Computed properties of MnFeCoNi5 (Pmm2)

The starting structure is that of Ni3Fe (Pm-3m), with 1/6 of the Ni replaced by Co and 1/2 of the Fe replaced by Mn in one ordered arrangement.

Method
We optimised the atoms and lattice with plane-wave PBEsol in VASP, keeping the symmetry. For comparison we relaxed it with the machine-learned potential PET-OMat-S.

Computing times, on virtual CPUs of a shared server
Method | k-points | One run
PBEsol (VASP) | 10×11×5 | 2.8 min on 8 CPUs
PET-OMat-S | n/a | 1.1 s on 1 CPU
One run is the wall time to compute the 8-atom cell from scratch, at fixed geometry with those k-points, plus any analysis of its bands, orbitals and charges, which differs between methods.

The density of states is a broadened average over interpolated bands, and can be 20% or more from the value at the Fermi level itself. The formation energy's elemental references include antiferromagnetic fcc Mn. The spins were started parallel, and another order may lie lower. The k-mesh alone can make changes of about 3% in the density of states, so its trend here is hardly resolved.

Structure
Orthorhombic, Pmm2 (No. 25), with a = 3.474 Å, b = 3.531 Å, c = 6.972 Å
Mn 1a (0, 0, 0.499)
Fe 1a (0, 0, 0.003)
Co 1c (1/2, 0, 0.244)
Ni 1b (0, 1/2, 0.247), 1d (1/2, 1/2, 0.000), 1c (1/2, 0, 0.753), 1b (0, 1/2, 0.753), 1d (1/2, 1/2, 0.500)

Properties
Property | Method and value
Formation energy (eV/atom) | PBEsol gives −0.065, PET-OMat-S gives −0.086
Spin moment per atom (μB) | PBEsol gives 1.29
Volume per atom (Å³) | PBEsol gives 10.69, PET-OMat-S gives 11.13
Bulk modulus (GPa) | PET-OMat-S gives 174
Density of states at E_F (states/eV per atom) | PBEsol gives 0.82

It has no band gap in PBEsol, and the states at the Fermi level are mainly Ni d and Co d.

Stability
At 0 K, PET-OMat-S finds no imaginary vibration in a supercell of 32 atoms.